Relaxed structures: IrCu2Al3

In IrCu2Al3, one Al atom in 12 (14-fold site) was replaced by Zn, Ge or Cd. All runs used one cell of 24 atoms, in which the atoms and the lattice relaxed.

IrCu2Al3 (C2/m), relaxed in PBEsol (VASP):
{"group": "C2/m", "cell": {"a": 4.197, "b": 12.522, "c": 2.983, "beta": 90.01}, "sites": [["Al", "2c", 0, 0, 0.5], ["Al", "4h", 0, 0.3304, 0.5], ["Cu", "4g", 0, 0.1652, 0], ["Ir", "2b", 0, 0.5, 0]]}

Zn substituting for Al (14-fold site) in IrCu2Al3 (C2/m), 1 in 12, relaxed in PBEsol (VASP):
24
Lattice="2.0981 -6.2842 2.9682 2.0981 6.2842 2.9682 -4.1951 0 5.9357" pbc="T T T"
Al 0.02 -0.018 1.488
Cu 0 2.083 2.948
Cu 2.096 -4.224 2.998
Cu -0.006 -2.077 2.979
Ir 2.098 0.033 2.985
Cu 2.092 4.212 2.961
Al 2.1 -2.118 4.433
Al 0 -4.153 4.452
Al 0 0.007 4.452
Al 2.105 2.138 4.454
Al 0 4.145 4.452
Cu 0.007 -2.077 5.925
Ir -2.098 0.033 5.919
Ir 2.099 -0.002 5.947
Cu 0.001 2.083 5.956
Al -0.007 -4.147 7.419
Zn -2.097 -2.2 7.42
Al -0.019 -0.018 7.416
Al -2.097 2.139 7.42
Al -0.001 4.167 7.439
Cu 0.007 -2.072 8.911
Ir 2.098 -0.002 8.894
Cu 0.002 2.061 8.874
Al 0.001 0.003 10.388

Ge substituting for Al (14-fold site) in IrCu2Al3 (C2/m), 1 in 12, relaxed in PBEsol (VASP):
24
Lattice="2.1269 -6.2531 2.9689 2.1269 6.2531 2.9689 -4.2522 0 5.9367" pbc="T T T"
Al -0.01 -0.004 1.496
Cu -0.009 2.068 2.939
Cu 2.122 -4.212 3.029
Cu -0.02 -2.057 2.987
Cu 2.108 4.196 2.957
Al 2.08 2.12 4.442
Al 0.001 -4.114 4.453
Al 2.13 -2.107 4.471
Al 0.001 0.013 4.453
Al 0.001 4.131 4.453
Ir -0.008 -6.234 5.935
Cu 0.021 -2.057 5.919
Ir -2.134 -0.002 5.944
Ir 2.136 0.019 5.939
Cu 0.01 2.068 5.966
Al 0.048 -4.133 7.433
Ge -2.126 -2.205 7.421
Al 0.011 -0.004 7.41
Al -2.126 2.131 7.421
Al -0.002 4.146 7.403
Cu 0.006 2.041 8.845
Cu 0.02 -2.057 8.917
Ir -2.117 -0.002 8.899
Al 0.001 0.004 10.39

Cd substituting for Al (14-fold site) in IrCu2Al3 (C2/m), 1 in 12, relaxed in PBEsol (VASP):
24
Lattice="2.1068 -6.3314 2.9885 2.1068 6.3314 2.9885 -4.2152 0 5.9781" pbc="T T T"
Al 0.024 -0.052 1.522
Cu 0.003 2.128 2.919
Cu 2.016 4.25 2.915
Ir 2.109 0.103 3.03
Cu 2.099 -4.342 3.096
Cu -0.093 -2.093 3.088
Al 2.112 -2.109 4.416
Al -0.001 -4.212 4.483
Al -0.001 0.047 4.483
Al 2.086 2.162 4.504
Al -0.001 4.176 4.483
Cu 0.092 -2.093 5.878
Ir -2.11 0.103 5.936
Ir 2.113 -0.01 5.993
Cu -0.004 2.128 6.047
Al -0.025 -0.052 7.444
Al 0.02 -4.169 7.451
Cd -2.108 -2.265 7.472
Al -2.108 2.161 7.472
Al -0.007 4.222 7.539
Ir 2.1 -0.01 8.95
Cu 0.007 1.989 8.859
Cu 0.09 -2.081 9.039
Al -0.001 0.019 10.461
